Crystal record: WTi3Si2V2 (Pm)

WTi3Si2V2 was built from WTi3Si2Ge2 (Pm; itself made from TiSi by substitution) by replacing Ge by V.

How was it computed?
Our DFT code relaxed the cell in PBEsol, with our DFT code's soft PAW datasets, plane waves to 420 eV, Gaussian smearing of 0.1 eV.

Computing times, on virtual CPUs of a shared Intel Xeon (Granite Rapids) server
Method | k-points | One run
PBEsol (our DFT code) | 8×13×5 | 2.7 min on 1 CPU
revTPSS (VASP) | 8×13×5 | not given
One run is the wall time to compute the 8-atom cell from scratch, at fixed geometry with those k-points, plus any analysis of its bands, orbitals and charges, which differs between methods.

The cell's proportions changed by 24% as it relaxed. The density of states is a broadened average over interpolated bands, and can be 20% or more from the value at the Fermi level itself.

Where are the atoms?
Monoclinic, Pm (No. 6), with a = 4.395 Å, b = 3.266 Å, c = 8.082 Å, β = 94.1°
Si 1a (0.564, 0, 0.744), 1b (0.025, 1/2, 0.754)
Ti 1a (0.076, 0, 0.508), 1b (0.536, 1/2, 0.994), 1a (0.034, 0, 0.998)
V 1a (0.551, 0, 0.251), 1b (0.045, 1/2, 0.247)
W 1b (0.576, 1/2, 0.503)

What does the calculation predict?
Method | Formation energy (eV/atom) | Volume per atom (Å³) | Density of states at E_F (states/eV per atom)
PBEsol | −0.200 | 14.46 | 1.13

It has no band gap in PBEsol, and the states at the Fermi level are mainly Ti d and V d.

What is known of its stability?
The machine-learned potential MACE-MPA-0 relaxes the crystal into a higher symmetry, or very nearly so.